Relaxed structures: In5P2As3

Biaxial strain was applied to In5P2As3 in the (010) plane. Positive strain is tensile. Indices refer to the conventional cell of the ordered crystal (Imm2). On the cubic axes of the simpler crystal in which P and As aren't told apart, (010) is of the type {110}. The atoms and the rest of the lattice relaxed, so that the only stress is the imposed one.

In5P2As3 (Imm2), relaxed in LDA (CP2K):
{"group": "Imm2", "cell": {"a": 4.219, "b": 21.099, "c": 5.956}, "sites": [["As", "2a", 0, 0, 0.7498], ["As", "4d", 0, 0.3972, 0.7504], ["In", "2b", 0, 0.5, 0.9934], ["In", "4d", 0, 0.103, 0.9937], ["In", "4d", 0, 0.297, 0.0094], ["P", "4d", 0, 0.2015, 0.7499]]}

In5P2As3 (Imm2), -0.75% biaxial strain in the (010) plane, relaxed in r2SCAN (VASP):
{"group": "Imm2", "cell": {"a": 4.231, "b": 21.43, "c": 5.975}, "sites": [["As", "2a", 0, 0, 0.7509], ["As", "4d", 0, 0.3973, 0.7515], ["In", "2b", 0, 0.5, 0.9926], ["In", "4d", 0, 0.1029, 0.9928], ["In", "4d", 0, 0.297, 0.008], ["P", "4d", 0, 0.2015, 0.7509]]}

In5P2As3 (Imm2), -0.75% biaxial strain in the (010) plane, relaxed in PBEsol (GPAW):
{"group": "Imm2", "cell": {"a": 4.208, "b": 21.321, "c": 5.942}, "sites": [["As", "2a", 0, 0, 0.2488], ["As", "4d", 0, 0.3971, 0.2483], ["In", "2b", 0, 0.5, 0.0078], ["In", "4d", 0, 0.103, 0.0076], ["In", "4d", 0, 0.2969, 0.9917], ["P", "4d", 0, 0.2015, 0.2492]]}

In5P2As3 (Imm2), -0.75% biaxial strain in the (010) plane, relaxed in LDA (CP2K):
{"group": "Imm2", "cell": {"a": 4.187, "b": 21.216, "c": 5.912}, "sites": [["As", "2a", 0, 0, 0.7512], ["As", "4d", 0, 0.3972, 0.7517], ["In", "2b", 0, 0.5, 0.9923], ["In", "4d", 0, 0.103, 0.9925], ["In", "4d", 0, 0.2969, 0.0082], ["P", "4d", 0, 0.2015, 0.7508]]}

In5P2As3 (Imm2), +0.75% biaxial strain in the (010) plane, relaxed in r2SCAN (VASP):
{"group": "Imm2", "cell": {"a": 4.295, "b": 21.214, "c": 6.065}, "sites": [["As", "2a", 0, 0, 0.2515], ["As", "4d", 0, 0.3973, 0.2508], ["In", "2b", 0, 0.5, 0.0052], ["In", "4d", 0, 0.1029, 0.0051], ["In", "4d", 0, 0.2971, 0.99], ["P", "4d", 0, 0.2015, 0.2507]]}

In5P2As3 (Imm2), +0.75% biaxial strain in the (010) plane, relaxed in PBEsol (GPAW):
{"group": "Imm2", "cell": {"a": 4.272, "b": 21.088, "c": 6.031}, "sites": [["As", "2b", 0, 0.5, 0.7485], ["As", "4d", 0, 0.1029, 0.7492], ["In", "2a", 0, 0, 0.9945], ["In", "4d", 0, 0.2031, 0.0105], ["In", "4d", 0, 0.397, 0.9947], ["P", "4d", 0, 0.2984, 0.749]]}

In5P2As3 (Imm2), +0.75% biaxial strain in the (010) plane, relaxed in LDA (CP2K):
{"group": "Imm2", "cell": {"a": 4.251, "b": 20.982, "c": 6.001}, "sites": [["As", "2b", 0, 0.5, 0.7485], ["As", "4d", 0, 0.1028, 0.7492], ["In", "2a", 0, 0, 0.9947], ["In", "4d", 0, 0.203, 0.0104], ["In", "4d", 0, 0.397, 0.9949], ["P", "4d", 0, 0.2984, 0.749]]}

In5P2As3 (Imm2), +1.5% biaxial strain in the (010) plane, relaxed in r2SCAN (VASP):
{"group": "Imm2", "cell": {"a": 4.327, "b": 21.115, "c": 6.11}, "sites": [["As", "2b", 0, 0.5, 0.7474], ["As", "4d", 0, 0.1027, 0.7482], ["In", "2a", 0, 0, 0.9957], ["In", "4d", 0, 0.2029, 0.0108], ["In", "4d", 0, 0.3971, 0.9958], ["P", "4d", 0, 0.2985, 0.7486]]}

In5P2As3 (Imm2), +1.5% biaxial strain in the (010) plane, relaxed in PBEsol (GPAW):
{"group": "Imm2", "cell": {"a": 4.303, "b": 20.981, "c": 6.076}, "sites": [["As", "2a", 0, 0, 0.2527], ["As", "4d", 0, 0.3971, 0.2519], ["In", "2b", 0, 0.5, 0.0044], ["In", "4d", 0, 0.103, 0.0042], ["In", "4d", 0, 0.297, 0.9886], ["P", "4d", 0, 0.2016, 0.2518]]}

In5P2As3 (Imm2), +1.5% biaxial strain in the (010) plane, relaxed in LDA (CP2K):
{"group": "Imm2", "cell": {"a": 4.282, "b": 20.876, "c": 6.046}, "sites": [["As", "2b", 0, 0.5, 0.7473], ["As", "4d", 0, 0.1029, 0.7481], ["In", "2a", 0, 0, 0.9958], ["In", "4d", 0, 0.203, 0.0113], ["In", "4d", 0, 0.397, 0.9959], ["P", "4d", 0, 0.2984, 0.7482]]}

In5P2As3 (Imm2), +1.5% biaxial strain in the (010) plane, other dimensions held, relaxed in r2SCAN (VASP):
{"group": "Imm2", "cell": {"a": 4.327, "b": 21.319, "c": 6.11}, "sites": [["As", "2a", 0, 0, 0.7482], ["As", "4d", 0, 0.3973, 0.749], ["In", "2b", 0, 0.5, 0.9951], ["In", "4d", 0, 0.1029, 0.9951], ["In", "4d", 0, 0.2971, 0.01], ["P", "4d", 0, 0.2015, 0.7493]]}

In5P2As3 (Imm2), +1.5% biaxial strain in the (010) plane, other dimensions held, relaxed in PBEsol (GPAW):
{"group": "Imm2", "cell": {"a": 4.303, "b": 21.204, "c": 6.076}, "sites": [["As", "2a", 0, 0, 0.2517], ["As", "4d", 0, 0.3972, 0.251], ["In", "2b", 0, 0.5, 0.005], ["In", "4d", 0, 0.103, 0.0051], ["In", "4d", 0, 0.297, 0.9896], ["P", "4d", 0, 0.2016, 0.251]]}

In5P2As3 (Imm2), +1.5% biaxial strain in the (010) plane, other dimensions held, relaxed in LDA (CP2K):
{"group": "Imm2", "cell": {"a": 4.282, "b": 21.1, "c": 6.046}, "sites": [["As", "2b", 0, 0.5, 0.7483], ["As", "4d", 0, 0.1028, 0.749], ["In", "2a", 0, 0, 0.9951], ["In", "4d", 0, 0.203, 0.0103], ["In", "4d", 0, 0.397, 0.995], ["P", "4d", 0, 0.2984, 0.749]]}
